Relaxed structures: Na3BN2

In Na3BN2, one B atom in 4 was replaced by Si, Ge or Hg. All runs used one cell of 24 atoms, in which the atoms and the lattice relaxed.

Na3BN2 (P21/c), relaxed in PBE (VASP):
{"group": "P2_1/c", "cell": {"a": 5.734, "b": 7.999, "c": 7.913, "beta": 111.32}, "sites": [["B", "4e", 0.2143, 0.6779, 0.1763], ["N", "4e", 0.0115, 0.7201, 0.6294], ["N", "4e", 0.4161, 0.5748, 0.2235], ["Na", "4e", 0.2408, 0.5222, 0.8778], ["Na", "4e", 0.2506, 0.5314, 0.4916], ["Na", "4e", 0.258, 0.2083, 0.6867]]}

Si substituting for B in Na3BN2 (P21/c), 1 in 4, spin-polarized, relaxed in PBE (VASP):
24
Lattice="-5.8477 -0.0202 0.0841 -2.8153 0.0991 -7.4234 -0.0274 -8.2082 0.1181" pbc="T T T"
Na -7.166 -0.285 -7.349
Na -4.359 -7.909 -7.202
Na -4.668 -4.276 -6.405
N -3.148 -1.741 -6.39
B -7.976 -2.586 -5.961
Na -7.702 -5.762 -5.87
N -6.932 -3.405 -5.654
N -6.075 -7.548 -5.163
Na -5.23 -1.609 -5.075
B -5.062 -6.692 -4.858
N -4.028 -5.847 -4.586
Na -2.545 -0.056 -4.61
Na -5.7 -4.128 -3.725
Na -2.831 -3.849 -3.668
Na -6.112 -0.001 -2.76
N -4.689 -2.171 -2.704
B -3.618 -1.394 -2.391
Na -3.524 -6.504 -2.139
N -2.562 -0.614 -2.048
N -1.991 -4.637 -1.447
Si -6.416 -5.503 -1.33
Na -0.964 -2.367 -1.324
Na -4.034 -3.618 -0.789
N -5.589 -6.761 -0.666

Ge substituting for B in Na3BN2 (P21/c), 1 in 4, spin-polarized, relaxed in PBE (VASP):
24
Lattice="-5.887 -0.0028 0.1003 -2.813 0.1354 -7.4168 -0.0027 -8.2548 0.1467" pbc="T T T"
Na -7.182 -0.258 -7.31
Na -4.339 -7.909 -7.157
Na -4.689 -4.302 -6.397
N -3.143 -1.724 -6.365
B -8.011 -2.556 -5.925
Na -7.717 -5.756 -5.816
N -6.965 -3.378 -5.629
N -6.076 -7.563 -5.101
Na -5.232 -1.579 -5.065
B -5.063 -6.698 -4.814
N -4.032 -5.843 -4.566
Na -2.535 -0.036 -4.6
Na -5.692 -4.082 -3.736
Na -2.833 -3.848 -3.646
N -4.71 -2.143 -2.678
Na -6.137 -0.012 -2.737
B -3.629 -1.373 -2.379
Na -3.518 -6.535 -2.097
N -2.563 -0.601 -2.048
Ge -6.389 -5.483 -1.371
N -2.061 -4.626 -1.408
Na -0.982 -2.36 -1.301
Na -4.055 -3.569 -0.761
N -5.579 -6.844 -0.593

Hg substituting for B in Na3BN2 (P21/c), 1 in 4, spin-polarized, relaxed in PBE (VASP):
24
Lattice="-5.8691 0.1857 -0.0111 -2.9494 0.22 -7.4382 0.2618 -8.5025 0.139" pbc="T T T"
Na -7.144 -0.063 -7.42
Na -4.071 -8.161 -7.107
Na -4.75 -4.089 -6.446
N -3.198 -1.785 -6.397
B -8.029 -2.423 -6.108
Na -7.725 -5.691 -5.87
N -6.986 -3.237 -5.796
N -5.827 -7.721 -5.177
Na -5.278 -1.507 -5.086
B -4.987 -6.684 -4.894
N -4.143 -5.658 -4.615
Na -2.386 -0.285 -4.597
Na -2.97 -3.715 -3.807
Na -5.916 -4.024 -3.698
Na -6.045 0.226 -2.804
N -4.681 -2.048 -2.748
B -3.59 -1.307 -2.418
Na -3.299 -6.559 -2.313
N -2.502 -0.565 -2.079
N -1.917 -4.445 -1.785
Na -0.886 -2.343 -1.359
Hg -0.525 -5.776 -1.216
Na -3.955 -3.588 -0.901
N -5.083 -6.991 -0.662
